Relaxed structures: Sc4PAsBi2

Shear strain was applied to Sc4PAsBi2 between [010] and [001]. The strain is the decrease of the right angle between them, in hundredths of a radian. Indices refer to the conventional cell of the ordered crystal (P2/m). On the hexagonal axes of the simpler crystal in which P and As aren't told apart, [010] is of the type <11-20>. Only the atoms relaxed in the strained cells.

Sc4PAsBi2 (P2/m), +1.8% shear strain between [010] and [001], relaxed in r2SCAN (our DFT code):
{"group": "P-1", "cell": {"a": 3.976, "b": 6.891, "c": 7.122, "alpha": 71.2, "beta": 88.97, "gamma": 89.67}, "sites": [["As", "1f", 0.5, 0, 0.5], ["Bi", "1a", 0, 0, 0], ["Bi", "1e", 0.5, 0.5, 0], ["P", "1g", 0, 0.5, 0.5], ["Sc", "2i", 0.0013, 0.2438, 0.2813], ["Sc", "2i", 0.4984, 0.2655, 0.7164]]}

Sc4PAsBi2 (P2/m), +1.8% shear strain between [010] and [001], relaxed in PBEsol (our DFT code):
{"group": "P-1", "cell": {"a": 3.896, "b": 6.755, "c": 7.133, "alpha": 71.61, "beta": 88.97, "gamma": 89.67}, "sites": [["As", "1f", 0.5, 0, 0.5], ["Bi", "1a", 0, 0, 0], ["Bi", "1e", 0.5, 0.5, 0], ["P", "1g", 0, 0.5, 0.5], ["Sc", "2i", 0.0019, 0.2434, 0.2853], ["Sc", "2i", 0.4973, 0.268, 0.7116]]}

Sc4PAsBi2 (P2/m), +1.8% shear strain between [010] and [001], relaxed in r2SCAN+SOC (our DFT code):
{"group": "P-1", "cell": {"a": 3.975, "b": 6.888, "c": 7.106, "alpha": 71.16, "beta": 88.97, "gamma": 89.67}, "sites": [["As", "1f", 0.5, 0, 0.5], ["Bi", "1a", 0, 0, 0], ["Bi", "1e", 0.5, 0.5, 0], ["P", "1g", 0, 0.5, 0.5], ["Sc", "2i", 0.0015, 0.2438, 0.2818], ["Sc", "2i", 0.4982, 0.2658, 0.7158]]}

Sc4PAsBi2 (P2/m), +1.8% shear strain between [010] and [001], relaxed in HSE06 (our DFT code):
{"group": "P-1", "cell": {"a": 3.976, "b": 6.881, "c": 7.091, "alpha": 71.1, "beta": 88.97, "gamma": 89.67}, "sites": [["As", "1f", 0.5, 0, 0.5], ["Bi", "1a", 0, 0, 0], ["Bi", "1e", 0.5, 0.5, 0], ["P", "1g", 0, 0.5, 0.5], ["Sc", "2i", 0.0013, 0.2443, 0.2801], ["Sc", "2i", 0.4985, 0.2649, 0.7177]]}

Sc4PAsBi2 (P2/m), +1.8% shear strain between [010] and [001], relaxed in LDA (CP2K):
{"group": "P-1", "cell": {"a": 3.868, "b": 6.704, "c": 7.037, "alpha": 71.5, "beta": 88.97, "gamma": 89.67}, "sites": [["As", "1f", 0.5, 0, 0.5], ["Bi", "1a", 0, 0, 0], ["Bi", "1e", 0.5, 0.5, 0], ["P", "1g", 0, 0.5, 0.5], ["Sc", "2i", 0.0018, 0.2434, 0.2841], ["Sc", "2i", 0.4977, 0.267, 0.7131]]}

Sc4PAsBi2 (P2/m), +3.6% shear strain between [010] and [001], relaxed in r2SCAN (our DFT code):
{"group": "P-1", "cell": {"a": 3.976, "b": 6.891, "c": 7.123, "alpha": 71.2, "beta": 87.94, "gamma": 89.35}, "sites": [["As", "1f", 0.5, 0, 0.5], ["Bi", "1a", 0, 0, 0], ["Bi", "1e", 0.5, 0.5, 0], ["P", "1g", 0, 0.5, 0.5], ["Sc", "2i", 0.0027, 0.2435, 0.2814], ["Sc", "2i", 0.4968, 0.2658, 0.7163]]}

Sc4PAsBi2 (P2/m), +3.6% shear strain between [010] and [001], relaxed in PBEsol (our DFT code):
{"group": "P-1", "cell": {"a": 3.897, "b": 6.755, "c": 7.134, "alpha": 71.6, "beta": 87.94, "gamma": 89.35}, "sites": [["As", "1f", 0.5, 0, 0.5], ["Bi", "1a", 0, 0, 0], ["Bi", "1e", 0.5, 0.5, 0], ["P", "1g", 0, 0.5, 0.5], ["Sc", "2i", 0.0038, 0.243, 0.2855], ["Sc", "2i", 0.4945, 0.2684, 0.7114]]}

Sc4PAsBi2 (P2/m), +3.6% shear strain between [010] and [001], relaxed in r2SCAN+SOC (our DFT code):
{"group": "P-1", "cell": {"a": 3.976, "b": 6.888, "c": 7.107, "alpha": 71.16, "beta": 87.94, "gamma": 89.35}, "sites": [["As", "1f", 0.5, 0, 0.5], ["Bi", "1a", 0, 0, 0], ["Bi", "1e", 0.5, 0.5, 0], ["P", "1g", 0, 0.5, 0.5], ["Sc", "2i", 0.003, 0.2436, 0.2819], ["Sc", "2i", 0.4964, 0.2662, 0.7157]]}

Sc4PAsBi2 (P2/m), +3.6% shear strain between [010] and [001], relaxed in HSE06 (our DFT code):
{"group": "P-1", "cell": {"a": 3.977, "b": 6.881, "c": 7.092, "alpha": 71.09, "beta": 87.94, "gamma": 89.35}, "sites": [["As", "1f", 0.5, 0, 0.5], ["Bi", "1a", 0, 0, 0], ["Bi", "1e", 0.5, 0.5, 0], ["P", "1g", 0, 0.5, 0.5], ["Sc", "2i", 0.0026, 0.2441, 0.2802], ["Sc", "2i", 0.497, 0.2652, 0.7176]]}

Sc4PAsBi2 (P2/m), +3.6% shear strain between [010] and [001], relaxed in LDA (CP2K):
{"group": "P-1", "cell": {"a": 3.869, "b": 6.704, "c": 7.038, "alpha": 71.5, "beta": 87.94, "gamma": 89.35}, "sites": [["As", "1f", 0.5, 0, 0.5], ["Bi", "1a", 0, 0, 0], ["Bi", "1e", 0.5, 0.5, 0], ["P", "1g", 0, 0.5, 0.5], ["Sc", "2i", 0.0037, 0.243, 0.2843], ["Sc", "2i", 0.4954, 0.2674, 0.7129]]}

Sc4PAsBi2 (P2/m), +5.4% shear strain between [010] and [001], relaxed in r2SCAN (our DFT code):
{"group": "P-1", "cell": {"a": 3.977, "b": 6.891, "c": 7.125, "alpha": 71.19, "beta": 86.91, "gamma": 89.02}, "sites": [["As", "1f", 0.5, 0, 0.5], ["Bi", "1a", 0, 0, 0], ["Bi", "1e", 0.5, 0.5, 0], ["P", "1g", 0, 0.5, 0.5], ["Sc", "2i", 0.0042, 0.2431, 0.2816], ["Sc", "2i", 0.495, 0.2663, 0.7161]]}

Sc4PAsBi2 (P2/m), +5.4% shear strain between [010] and [001], relaxed in PBEsol (our DFT code):
{"group": "P-1", "cell": {"a": 3.898, "b": 6.755, "c": 7.135, "alpha": 71.6, "beta": 86.91, "gamma": 89.02}, "sites": [["As", "1f", 0.5, 0, 0.5], ["Bi", "1a", 0, 0, 0], ["Bi", "1e", 0.5, 0.5, 0], ["P", "1g", 0, 0.5, 0.5], ["Sc", "2i", 0.006, 0.2425, 0.2858], ["Sc", "2i", 0.4916, 0.2691, 0.711]]}

Sc4PAsBi2 (P2/m), +5.4% shear strain between [010] and [001], relaxed in r2SCAN+SOC (our DFT code):
{"group": "P-1", "cell": {"a": 3.977, "b": 6.889, "c": 7.108, "alpha": 71.16, "beta": 86.91, "gamma": 89.02}, "sites": [["As", "1f", 0.5, 0, 0.5], ["Bi", "1a", 0, 0, 0], ["Bi", "1e", 0.5, 0.5, 0], ["P", "1g", 0, 0.5, 0.5], ["Sc", "2i", 0.0047, 0.2431, 0.2822], ["Sc", "2i", 0.4944, 0.2667, 0.7154]]}

Sc4PAsBi2 (P2/m), +5.4% shear strain between [010] and [001], relaxed in HSE06 (our DFT code):
{"group": "P-1", "cell": {"a": 3.978, "b": 6.882, "c": 7.093, "alpha": 71.09, "beta": 86.91, "gamma": 89.02}, "sites": [["As", "1f", 0.5, 0, 0.5], ["Bi", "1a", 0, 0, 0], ["Bi", "1e", 0.5, 0.5, 0], ["P", "1g", 0, 0.5, 0.5], ["Sc", "2i", 0.004, 0.2437, 0.2804], ["Sc", "2i", 0.4954, 0.2657, 0.7174]]}

Sc4PAsBi2 (P2/m), +5.4% shear strain between [010] and [001], relaxed in LDA (CP2K):
{"group": "P-1", "cell": {"a": 3.869, "b": 6.704, "c": 7.039, "alpha": 71.49, "beta": 86.91, "gamma": 89.02}, "sites": [["As", "1f", 0.5, 0, 0.5], ["Bi", "1a", 0, 0, 0], ["Bi", "1e", 0.5, 0.5, 0], ["P", "1g", 0, 0.5, 0.5], ["Sc", "2i", 0.0057, 0.2425, 0.2846], ["Sc", "2i", 0.4928, 0.2681, 0.7126]]}
